Relaxed structures: Sc4Sb3Te

In Sc4Sb3Te, one Sc atom in 16 (next to 5 Sb and 1 Te) was replaced by Y, In or Hf. All runs used one cell of 32 atoms, in which the atoms and the lattice relaxed.

Y substituting for Sc (next to 5 Sb and 1 Te) in Sc4Sb3Te (Cmmm), 1 in 16, relaxed in r2SCAN:
{"group": "Imm2", "cell": {"a": 8.353, "b": 16.699, "c": 11.808}, "sites": [["Sb", "2a", 0, 0, 0.4998], ["Sb", "2b", 0, 0.5, 0.4947], ["Sb", "4d", 0, 0.2504, 0.5002], ["Sb", "8e", 0.2433, 0.1286, 0.25], ["Sb", "8e", 0.2484, 0.1243, 0.7499], ["Sc", "2a", 0, 0, 0.2533], ["Sc", "2a", 0, 0, 0.7465], ["Sc", "2b", 0, 0.5, 0.2525], ["Sc", "4d", 0, 0.2498, 0.7467], ["Sc", "4d", 0, 0.2537, 0.2533], ["Sc", "8e", 0.2417, 0.1254, 0.5], ["Sc", "8e", 0.2429, 0.375, 0.4999], ["Te", "2a", 0, 0, 0], ["Te", "2b", 0, 0.5, 0.0056], ["Te", "4d", 0, 0.2503, 0.9997], ["Y", "2b", 0, 0.5, 0.7483]]}

Y substituting for Sc (next to 5 Sb and 1 Te) in Sc4Sb3Te (Cmmm), 1 in 16, relaxed in PBEsol:
{"group": "Imm2", "cell": {"a": 8.239, "b": 16.476, "c": 11.649}, "sites": [["Sb", "2a", 0, 0, 0.4998], ["Sb", "2b", 0, 0.5, 0.4947], ["Sb", "4d", 0, 0.2503, 0.5001], ["Sb", "8e", 0.2429, 0.1287, 0.25], ["Sb", "8e", 0.2482, 0.1242, 0.75], ["Sc", "2a", 0, 0, 0.2526], ["Sc", "2a", 0, 0, 0.7472], ["Sc", "2b", 0, 0.5, 0.252], ["Sc", "4d", 0, 0.2499, 0.7473], ["Sc", "4d", 0, 0.2542, 0.2527], ["Sc", "8e", 0.2433, 0.1253, 0.4999], ["Sc", "8e", 0.2439, 0.375, 0.5001], ["Te", "2a", 0, 0, 0], ["Te", "2b", 0, 0.5, 0.0057], ["Te", "4d", 0, 0.2502, 0.9998], ["Y", "2b", 0, 0.5, 0.7487]]}

In substituting for Sc (next to 5 Sb and 1 Te) in Sc4Sb3Te (Cmmm), 1 in 16, relaxed in r2SCAN:
{"group": "Imm2", "cell": {"a": 8.374, "b": 16.739, "c": 11.817}, "sites": [["In", "2b", 0, 0.5, 0.7412], ["Sb", "2a", 0, 0, 0.5], ["Sb", "2b", 0, 0.5, 0.4938], ["Sb", "4d", 0, 0.2509, 0.5007], ["Sb", "8e", 0.245, 0.1281, 0.2509], ["Sb", "8e", 0.2483, 0.1241, 0.7502], ["Sc", "2a", 0, 0, 0.2535], ["Sc", "2a", 0, 0, 0.7469], ["Sc", "2b", 0, 0.5, 0.2502], ["Sc", "4d", 0, 0.2494, 0.7475], ["Sc", "4d", 0, 0.2545, 0.2532], ["Sc", "8e", 0.2411, 0.1256, 0.5001], ["Sc", "8e", 0.2441, 0.3748, 0.5006], ["Te", "2a", 0, 0, 0.0006], ["Te", "2b", 0, 0.5, 0.0041], ["Te", "4d", 0, 0.2506, 0.9999]]}

In substituting for Sc (next to 5 Sb and 1 Te) in Sc4Sb3Te (Cmmm), 1 in 16, relaxed in PBEsol:
{"group": "Imm2", "cell": {"a": 8.255, "b": 16.514, "c": 11.661}, "sites": [["In", "2b", 0, 0.5, 0.738], ["Sb", "2a", 0, 0, 0.5001], ["Sb", "2b", 0, 0.5, 0.4917], ["Sb", "4d", 0, 0.2511, 0.5006], ["Sb", "8e", 0.2458, 0.1278, 0.2516], ["Sb", "8e", 0.2485, 0.124, 0.7507], ["Sc", "2a", 0, 0, 0.2531], ["Sc", "2a", 0, 0, 0.7474], ["Sc", "2b", 0, 0.5, 0.2478], ["Sc", "4d", 0, 0.2489, 0.748], ["Sc", "4d", 0, 0.2547, 0.2525], ["Sc", "8e", 0.2419, 0.1257, 0.5013], ["Sc", "8e", 0.246, 0.3747, 0.5009], ["Te", "2a", 0, 0, 0.0007], ["Te", "2b", 0, 0.5, 0.001], ["Te", "4d", 0, 0.2507, 0.0002]]}

Hf substituting for Sc (next to 5 Sb and 1 Te) in Sc4Sb3Te (Cmmm), 1 in 16, relaxed in r2SCAN:
{"group": "Imm2", "cell": {"a": 8.308, "b": 16.615, "c": 11.759}, "sites": [["Hf", "2b", 0, 0.5, 0.7437], ["Sb", "2a", 0, 0, 0.4998], ["Sb", "2b", 0, 0.5, 0.4998], ["Sb", "4d", 0, 0.2498, 0.4999], ["Sb", "8e", 0.2484, 0.3757, 0.7503], ["Sb", "8e", 0.2494, 0.3748, 0.2503], ["Sc", "2a", 0, 0, 0.2529], ["Sc", "2a", 0, 0, 0.7467], ["Sc", "2b", 0, 0.5, 0.2535], ["Sc", "4d", 0, 0.2489, 0.2532], ["Sc", "4d", 0, 0.2494, 0.7466], ["Sc", "8e", 0.2427, 0.3747, 0.5003], ["Sc", "8e", 0.2431, 0.1248, 0.5007], ["Te", "2a", 0, 0, 0], ["Te", "2b", 0, 0.5, 0.9978], ["Te", "4d", 0, 0.2502, 0]]}

Hf substituting for Sc (next to 5 Sb and 1 Te) in Sc4Sb3Te (Cmmm), 1 in 16, relaxed in PBEsol:
{"group": "Imm2", "cell": {"a": 8.197, "b": 16.397, "c": 11.603}, "sites": [["Hf", "2b", 0, 0.5, 0.7444], ["Sb", "2a", 0, 0, 0.4998], ["Sb", "2b", 0, 0.5, 0.4989], ["Sb", "4d", 0, 0.2499, 0.5], ["Sb", "8e", 0.2491, 0.3754, 0.7503], ["Sb", "8e", 0.2496, 0.3749, 0.2504], ["Sc", "2a", 0, 0, 0.2523], ["Sc", "2a", 0, 0, 0.7473], ["Sc", "2b", 0, 0.5, 0.2523], ["Sc", "4d", 0, 0.2491, 0.2526], ["Sc", "4d", 0, 0.2495, 0.7473], ["Sc", "8e", 0.244, 0.3748, 0.5004], ["Sc", "8e", 0.2444, 0.1248, 0.5007], ["Te", "2a", 0, 0, 0], ["Te", "2b", 0, 0.5, 0.9981], ["Te", "4d", 0, 0.2502, 0.9999]]}
